Relaxed structures: HfZrN2

One point defect at a time was put into HfZrN2: Zr vacancy; Zr-on-Hf antisite; H interstitial. The perfect cell has 36 atoms. Its lattice was held, and the atoms relaxed.

A neutral Zr-on-Hf antisite in HfZrN2 (P-6m2), 36-atom cell, relaxed in PBE (Quantum ESPRESSO):
{"group": "R3m", "cell": {"a": 9.52, "c": 16.419}, "sites": [["Hf", "3a", 0, 0, 0.3335], ["Hf", "3a", 0, 0, 0.6666], ["Hf", "18c", 0.0002, 0.3335, 0], ["N", "9b", 0.1087, 0.5543, 0.7492], ["N", "9b", 0.1088, 0.5544, 0.584], ["N", "9b", 0.1109, 0.5555, 0.2512], ["N", "9b", 0.111, 0.5555, 0.4154], ["N", "9b", 0.111, 0.2221, 0.2512], ["N", "9b", 0.1111, 0.2221, 0.4156], ["Zr", "3a", 0, 0, 0.9999], ["Zr", "9b", 0.2219, 0.1109, 0.1665], ["Zr", "9b", 0.222, 0.111, 0.5001], ["Zr", "9b", 0.2221, 0.111, 0.8334]]}

A neutral H interstitial in HfZrN2 (P-6m2), 36-atom cell, relaxed in PBE (Quantum ESPRESSO):
{"group": "R3m", "cell": {"a": 9.52, "c": 16.419}, "sites": [["H", "3a", 0, 0, 0.8887], ["Hf", "9b", 0.1108, 0.2216, 0.5556], ["Hf", "9b", 0.1111, 0.2221, 0.2221], ["Hf", "9b", 0.1111, 0.2222, 0.8887], ["N", "9b", 0.2208, 0.4416, 0.4723], ["N", "9b", 0.221, 0.442, 0.6387], ["N", "9b", 0.2214, 0.4427, 0.8068], ["N", "9b", 0.2215, 0.443, 0.3039], ["N", "9b", 0.2218, 0.1109, 0.4732], ["N", "9b", 0.2221, 0.4442, 0.9712], ["Zr", "3a", 0, 0, 0.0585], ["Zr", "3a", 0, 0, 0.3885], ["Zr", "3a", 0, 0, 0.7192], ["Zr", "18c", 0.0001, 0.3331, 0.3888]]}
